Relaxed structures: Cd2SSe

One point defect at a time was put into Cd2SSe: Se-on-S antisite (site 1 of 4); O interstitial. The perfect cell has 48 atoms. Its lattice was held, and the atoms relaxed.

Cd2SSe (R3m), relaxed in HSE06:
{"group": "R3m", "cell": {"a": 4.251, "c": 83.415}, "sites": [["Cd", "3a", 0, 0, 0.1258], ["Cd", "3a", 0, 0, 0.2491], ["Cd", "3a", 0, 0, 0.3758], ["Cd", "3a", 0, 0, 0.4992], ["Cd", "3a", 0, 0, 0.6258], ["Cd", "3a", 0, 0, 0.7524], ["Cd", "3a", 0, 0, 0.8725], ["Cd", "3a", 0, 0, 0.9991], ["S", "3a", 0, 0, 0.0952], ["S", "3a", 0, 0, 0.4686], ["S", "3a", 0, 0, 0.842], ["S", "3a", 0, 0, 0.9686], ["Se", "3a", 0, 0, 0.2173], ["Se", "3a", 0, 0, 0.344], ["Se", "3a", 0, 0, 0.5939], ["Se", "3a", 0, 0, 0.7206]]}

Cd2SSe (R3m), relaxed in r2SCAN+D3(BJ)-ATM:
{"group": "R3m", "cell": {"a": 4.226, "c": 83.0}, "sites": [["Cd", "3a", 0, 0, 0.1259], ["Cd", "3a", 0, 0, 0.2491], ["Cd", "3a", 0, 0, 0.3758], ["Cd", "3a", 0, 0, 0.4992], ["Cd", "3a", 0, 0, 0.6258], ["Cd", "3a", 0, 0, 0.7525], ["Cd", "3a", 0, 0, 0.8724], ["Cd", "3a", 0, 0, 0.9991], ["S", "3a", 0, 0, 0.0952], ["S", "3a", 0, 0, 0.4686], ["S", "3a", 0, 0, 0.8419], ["S", "3a", 0, 0, 0.9686], ["Se", "3a", 0, 0, 0.2173], ["Se", "3a", 0, 0, 0.344], ["Se", "3a", 0, 0, 0.594], ["Se", "3a", 0, 0, 0.7207]]}

A neutral Se-on-S antisite (site 1 of 4) in Cd2SSe (R3m), 48-atom cell, relaxed in HSE06:
48
Lattice="-6.3765 -3.6815 0 -6.3765 3.6815 0 2.1255 -1.2272 -27.805" pbc="T T T"
Cd -6.377 -1.227 -27.744
Cd -2.126 -1.227 -27.744
S -6.376 -1.227 -25.195
S -2.125 -1.227 -25.195
Se -4.251 2.454 -25.188
Cd -4.251 -2.381 -24.359
Cd -6.44 1.191 -24.359
Cd -2.062 1.191 -24.359
Se -4.251 -2.446 -21.706
Se -6.383 1.223 -21.706
Se -2.119 1.223 -21.706
Cd -8.506 -0.002 -20.755
Cd -4.251 0.004 -20.755
Cd 0.004 -0.002 -20.755
Se -8.504 -0.001 -18.106
Se -4.251 0.002 -18.106
Se 0.002 -0.001 -18.106
Cd -6.377 -1.227 -17.156
Cd -2.126 -1.227 -17.156
Cd -4.251 2.454 -17.149
S -6.377 -1.227 -14.613
S -2.125 -1.227 -14.613
S -4.251 2.454 -14.608
Cd -4.251 -2.453 -13.83
Cd -6.377 1.226 -13.83
Cd -2.125 1.227 -13.83
S -4.251 -2.454 -11.282
S -6.377 1.227 -11.282
S -2.126 1.227 -11.282
Cd -8.502 0 -10.5
Cd -4.251 0 -10.5
Cd 0 0 -10.502
S -8.502 0 -7.952
S -4.251 0 -7.952
S 0 0 -7.954
Cd -6.376 -1.228 -7.172
Cd -2.125 -1.227 -7.172
Cd -4.252 2.455 -7.172
Se -6.377 -1.234 -4.517
Se -2.12 -1.224 -4.517
Se -4.257 2.458 -4.516
Cd -4.243 -2.45 -3.567
Cd -6.377 1.218 -3.567
Cd -2.134 1.232 -3.567
Se -4.236 -2.446 -0.918
Se -6.377 1.21 -0.918
Se -2.14 1.236 -0.918
Cd 0 0 -0.022

A neutral Se-on-S antisite (site 1 of 4) in Cd2SSe (R3m), 48-atom cell, relaxed in PBEsol:
48
Lattice="-6.3099 -3.6431 0 -6.3099 3.6431 0 2.1033 -1.2144 -27.5239" pbc="T T T"
Cd -6.31 -1.214 -27.459
Cd -2.103 -1.214 -27.459
S -6.31 -1.214 -24.939
S -2.103 -1.214 -24.939
Se -4.207 2.429 -24.933
Cd -4.207 -2.354 -24.115
Cd -6.374 1.177 -24.115
Cd -2.039 1.177 -24.115
Se -4.206 -2.421 -21.488
Se -6.316 1.21 -21.488
Se -2.096 1.21 -21.488
Cd -8.417 -0.002 -20.54
Cd -4.206 0.004 -20.54
Cd 0.004 -0.002 -20.54
Se -8.415 -0.002 -17.92
Se -4.206 0.003 -17.92
Se 0.003 -0.002 -17.92
Cd -6.31 -1.215 -16.973
Cd -2.103 -1.215 -16.973
Cd -4.206 2.428 -16.964
S -6.31 -1.215 -14.456
S -2.103 -1.214 -14.456
S -4.207 2.429 -14.45
Cd -4.206 -2.427 -13.688
Cd -6.311 1.213 -13.688
Cd -2.102 1.214 -13.688
S -4.206 -2.428 -11.165
S -6.31 1.214 -11.165
S -2.104 1.214 -11.165
Cd -8.414 0 -10.398
Cd -4.207 0 -10.398
Cd 0 0 -10.4
S -8.414 0 -7.873
S -4.207 0 -7.873
S 0 0 -7.877
Cd -6.31 -1.215 -7.109
Cd -2.103 -1.214 -7.109
Cd -4.208 2.429 -7.109
Se -6.31 -1.222 -4.48
Se -2.097 -1.21 -4.48
Se -4.214 2.433 -4.48
Cd -4.198 -2.423 -3.533
Cd -6.31 1.204 -3.533
Cd -2.113 1.22 -3.533
Se -4.191 -2.419 -0.913
Se -6.31 1.196 -0.913
Se -2.12 1.224 -0.913
Cd 0 0 -0.023

A neutral Se-on-S antisite (site 1 of 4) in Cd2SSe (R3m), 48-atom cell, relaxed in r2SCAN:
48
Lattice="-6.3656 -3.6752 0 -6.3656 3.6752 0 2.1219 -1.2251 -27.7655" pbc="T T T"
Cd -6.366 -1.225 -27.702
Cd -2.122 -1.225 -27.702
S -6.366 -1.225 -25.158
S -2.122 -1.225 -25.158
Se -4.244 2.45 -25.153
Cd -4.244 -2.377 -24.325
Cd -6.429 1.188 -24.325
Cd -2.059 1.188 -24.325
Se -4.244 -2.442 -21.675
Se -6.373 1.221 -21.675
Se -2.115 1.221 -21.675
Cd -8.492 -0.003 -20.722
Cd -4.244 0.005 -20.722
Cd 0.005 -0.003 -20.722
Se -8.49 -0.001 -18.078
Se -4.244 0.003 -18.078
Se 0.002 -0.001 -18.078
Cd -6.365 -1.225 -17.127
Cd -2.122 -1.225 -17.127
Cd -4.244 2.45 -17.119
S -6.366 -1.225 -14.587
S -2.122 -1.225 -14.587
S -4.244 2.45 -14.581
Cd -4.243 -2.449 -13.809
Cd -6.367 1.224 -13.809
Cd -2.121 1.224 -13.809
S -4.243 -2.449 -11.264
S -6.366 1.224 -11.264
S -2.122 1.225 -11.264
Cd -8.488 0 -10.487
Cd -4.244 0 -10.487
Cd 0 0 -10.49
S -8.488 0 -7.942
S -4.244 0 -7.942
S 0 0 -7.945
Cd -6.366 -1.226 -7.166
Cd -2.121 -1.224 -7.166
Cd -4.245 2.451 -7.166
Se -6.366 -1.232 -4.515
Se -2.116 -1.221 -4.515
Se -4.25 2.454 -4.515
Cd -4.235 -2.445 -3.563
Cd -6.366 1.215 -3.563
Cd -2.131 1.23 -3.563
Se -4.228 -2.441 -0.919
Se -6.366 1.207 -0.919
Se -2.138 1.234 -0.919
Cd 0 0 -0.024

A neutral Se-on-S antisite (site 1 of 4) in Cd2SSe (R3m), 48-atom cell, relaxed in r2SCAN+D3(BJ)-ATM:
48
Lattice="-6.3392 -3.66 0 -6.3392 3.66 0 2.1131 -1.22 -27.6665" pbc="T T T"
Cd -6.339 -1.22 -27.602
Cd -2.113 -1.22 -27.602
S -6.339 -1.22 -25.068
S -2.113 -1.22 -25.068
Se -4.226 2.44 -25.063
Cd -4.226 -2.367 -24.238
Cd -6.402 1.183 -24.238
Cd -2.05 1.183 -24.238
Se -4.226 -2.432 -21.599
Se -6.346 1.216 -21.599
Se -2.106 1.216 -21.599
Cd -8.457 -0.003 -20.647
Cd -4.226 0.005 -20.647
Cd 0.005 -0.003 -20.647
Se -8.455 -0.001 -18.014
Se -4.226 0.003 -18.014
Se 0.002 -0.001 -18.014
Cd -6.339 -1.22 -17.064
Cd -2.113 -1.22 -17.064
Cd -4.226 2.44 -17.055
S -6.339 -1.22 -14.533
S -2.113 -1.22 -14.533
S -4.226 2.44 -14.527
Cd -4.226 -2.438 -13.76
Cd -6.34 1.219 -13.76
Cd -2.112 1.219 -13.76
S -4.226 -2.439 -11.223
S -6.34 1.219 -11.223
S -2.113 1.22 -11.223
Cd -8.453 0 -10.45
Cd -4.226 0 -10.45
Cd 0 0 -10.453
S -8.453 0 -7.914
S -4.226 0 -7.914
S 0 0 -7.917
Cd -6.339 -1.221 -7.143
Cd -2.112 -1.219 -7.143
Cd -4.227 2.441 -7.142
Se -6.339 -1.228 -4.502
Se -2.107 -1.216 -4.502
Se -4.233 2.444 -4.502
Cd -4.217 -2.435 -3.55
Cd -6.339 1.21 -3.55
Cd -2.122 1.225 -3.55
Se -4.21 -2.431 -0.917
Se -6.339 1.201 -0.917
Se -2.129 1.229 -0.917
Cd 0 0 -0.023

A neutral O interstitial in Cd2SSe (R3m), 48-atom cell, relaxed in HSE06:
49
Lattice="-6.3765 -3.6815 0 -6.3765 3.6815 0 2.1255 -1.2272 -27.805" pbc="T T T"
Cd -2.091 -1.446 -27.671
Cd -4.287 2.235 -27.671
O -6.376 0.197 -25.566
S -6.376 -1.385 -25.409
S -4.212 -4.615 -25.168
S -2.165 -0.934 -25.168
Cd -8.577 -2.209 -24.355
Cd -4.176 -2.209 -24.354
Cd 0 -1.849 -24.184
Se -8.492 -2.246 -21.692
Se -4.26 -2.246 -21.692
Se -6.376 1.431 -21.615
Cd -6.376 -3.462 -20.696
Cd -8.533 0.198 -20.721
Cd -4.219 0.198 -20.72
Se -6.376 -3.552 -18.059
Se -8.504 0.123 -18.076
Se -4.248 0.124 -18.076
Cd -10.625 -1.108 -17.117
Cd -6.376 -1.099 -17.116
Cd -2.127 -1.109 -17.118
S -10.627 -1.171 -14.58
S -6.376 -1.168 -14.58
S -2.125 -1.172 -14.581
Cd -8.501 -2.402 -13.799
Cd -4.252 -2.4 -13.796
Cd -6.376 1.282 -13.794
S -4.251 -2.463 -11.254
S -6.376 1.219 -11.252
S -2.125 1.215 -11.257
Cd -8.502 -0.016 -10.475
Cd -4.251 -0.012 -10.469
Cd 0 -0.011 -10.468
S -8.502 -0.08 -7.934
S -4.248 -0.068 -7.926
S -0.004 -0.068 -7.925
Cd -2.126 -1.313 -7.153
Cd -6.371 -1.296 -7.14
Cd -4.257 2.386 -7.14
Se -2.126 -1.408 -4.507
Se -6.373 -1.346 -4.49
Se -4.255 2.335 -4.49
Cd -2.126 1.056 -3.629
Cd -4.268 -2.58 -3.503
Cd -6.36 1.102 -3.503
Se -2.126 0.917 -0.988
Se -10.658 1.027 -0.861
Se -6.347 1.027 -0.861
Cd -8.503 -0.306 -0.172

A neutral O interstitial in Cd2SSe (R3m), 48-atom cell, relaxed in PBEsol:
49
Lattice="-6.3099 -3.6431 0 -6.3099 3.6431 0 2.1033 -1.2144 -27.5239" pbc="T T T"
Cd -2.046 -1.494 -27.357
Cd -4.264 2.148 -27.357
O -6.31 0.306 -25.402
S -6.31 -1.282 -25.194
S -4.176 -4.508 -24.91
S -2.134 -0.865 -24.91
Cd -8.472 -2.111 -24.123
Cd -4.147 -2.111 -24.122
Cd 0 -1.775 -23.921
Se -8.399 -2.212 -21.489
Se -4.221 -2.212 -21.489
Se -6.31 1.415 -21.391
Cd -6.31 -3.418 -20.488
Cd -8.456 0.202 -20.509
Cd -4.164 0.203 -20.509
Se -6.31 -3.511 -17.877
Se -8.416 0.127 -17.893
Se -4.203 0.128 -17.892
Cd -10.515 -1.091 -16.933
Cd -6.309 -1.082 -16.935
Cd -2.105 -1.092 -16.934
S -10.517 -1.159 -14.423
S -6.31 -1.157 -14.424
S -2.103 -1.162 -14.423
Cd -8.412 -2.377 -13.657
Cd -4.208 -2.375 -13.652
Cd -6.309 1.268 -13.649
S -4.207 -2.445 -11.133
S -6.31 1.198 -11.131
S -2.103 1.194 -11.139
Cd -8.414 -0.023 -10.37
Cd -4.206 -0.018 -10.361
Cd -0.001 -0.018 -10.36
S -8.414 -0.095 -7.853
S -4.201 -0.078 -7.841
S -0.006 -0.078 -7.841
Cd -6.303 -1.291 -7.07
Cd -2.103 -1.314 -7.085
Cd -4.214 2.351 -7.07
Se -2.103 -1.425 -4.464
Se -6.302 -1.342 -4.445
Se -4.215 2.301 -4.445
Cd -2.103 1.024 -3.616
Cd -4.227 -2.566 -3.445
Cd -6.29 1.077 -3.445
Se -2.103 0.839 -1
Se -10.562 0.96 -0.834
Se -6.265 0.96 -0.834
Cd -8.413 -0.37 -0.2

A neutral O interstitial in Cd2SSe (R3m), 48-atom cell, relaxed in r2SCAN:
49
Lattice="-6.3656 -3.6752 0 -6.3656 3.6752 0 2.1219 -1.2251 -27.7655" pbc="T T T"
Cd -2.062 -1.516 -27.598
Cd -4.303 2.159 -27.598
O -6.366 0.301 -25.625
S -6.366 -1.287 -25.397
S -4.209 -4.532 -25.13
S -2.156 -0.857 -25.13
Cd -8.553 -2.114 -24.326
Cd -4.179 -2.114 -24.325
Cd 0 -1.79 -24.157
Se -8.475 -2.244 -21.671
Se -4.256 -2.244 -21.671
Se -6.366 1.414 -21.603
Cd -6.366 -3.468 -20.676
Cd -8.523 0.194 -20.693
Cd -4.208 0.194 -20.692
Se -8.489 0.122 -18.053
Se -4.242 0.123 -18.053
Se -6.366 -3.55 -18.041
Cd -10.608 -1.106 -17.09
Cd -6.365 -1.1 -17.092
Cd -2.124 -1.107 -17.09
S -10.609 -1.17 -14.556
S -6.366 -1.169 -14.557
S -2.122 -1.173 -14.556
Cd -8.487 -2.399 -13.778
Cd -4.245 -2.397 -13.774
Cd -6.365 1.278 -13.772
S -4.245 -2.463 -11.233
S -6.365 1.213 -11.232
S -2.122 1.209 -11.238
Cd -8.488 -0.019 -10.459
Cd -4.243 -0.015 -10.45
Cd 0 -0.014 -10.449
S -8.488 -0.09 -7.92
S -4.239 -0.075 -7.909
S -0.005 -0.074 -7.909
Cd -6.359 -1.299 -7.125
Cd -2.122 -1.32 -7.14
Cd -4.25 2.376 -7.125
Se -6.36 -1.358 -4.479
Se -2.122 -1.431 -4.496
Se -4.249 2.317 -4.479
Cd -2.122 1.034 -3.627
Cd -4.263 -2.591 -3.479
Cd -6.346 1.084 -3.479
Se -2.122 0.862 -0.988
Se -10.658 0.966 -0.844
Se -6.317 0.966 -0.844
Cd -8.487 -0.354 -0.187

A neutral O interstitial in Cd2SSe (R3m), 48-atom cell, relaxed in r2SCAN+D3(BJ)-ATM:
49
Lattice="-6.3392 -3.66 0 -6.3392 3.66 0 2.1131 -1.22 -27.6665" pbc="T T T"
Cd -2.037 -1.567 -27.475
Cd -4.302 2.093 -27.475
O -6.339 0.377 -25.583
S -6.339 -1.206 -25.318
S -4.194 -4.445 -25.047
S -2.145 -0.785 -25.047
Cd -8.516 -2.029 -24.242
Cd -4.163 -2.029 -24.241
Cd 0 -1.722 -24.081
Se -8.438 -2.231 -21.602
Se -4.241 -2.231 -21.602
Se -6.339 1.403 -21.547
Cd -6.339 -3.46 -20.61
Cd -8.489 0.196 -20.624
Cd -4.19 0.196 -20.623
Se -6.34 -3.538 -17.985
Se -8.454 0.121 -17.995
Se -4.224 0.122 -17.994
Cd -10.564 -1.102 -17.029
Cd -6.339 -1.098 -17.034
Cd -2.115 -1.104 -17.03
S -10.565 -1.169 -14.504
S -6.339 -1.168 -14.508
S -2.113 -1.172 -14.505
Cd -8.451 -2.392 -13.728
Cd -4.228 -2.391 -13.723
Cd -6.339 1.269 -13.722
S -4.227 -2.458 -11.192
S -6.339 1.202 -11.191
S -2.113 1.198 -11.198
Cd -8.453 -0.024 -10.419
Cd -4.225 -0.019 -10.409
Cd -0.001 -0.019 -10.408
S -8.452 -0.099 -7.889
S -4.221 -0.083 -7.877
S -0.005 -0.083 -7.877
Cd -6.332 -1.301 -7.094
Cd -2.113 -1.324 -7.108
Cd -4.233 2.358 -7.093
Se -6.333 -1.367 -4.458
Se -2.113 -1.446 -4.474
Se -4.232 2.293 -4.458
Cd -2.113 1.012 -3.611
Cd -4.247 -2.595 -3.452
Cd -6.318 1.065 -3.452
Se -2.113 0.817 -0.981
Se -10.626 0.914 -0.829
Se -6.279 0.914 -0.829
Cd -8.452 -0.394 -0.187
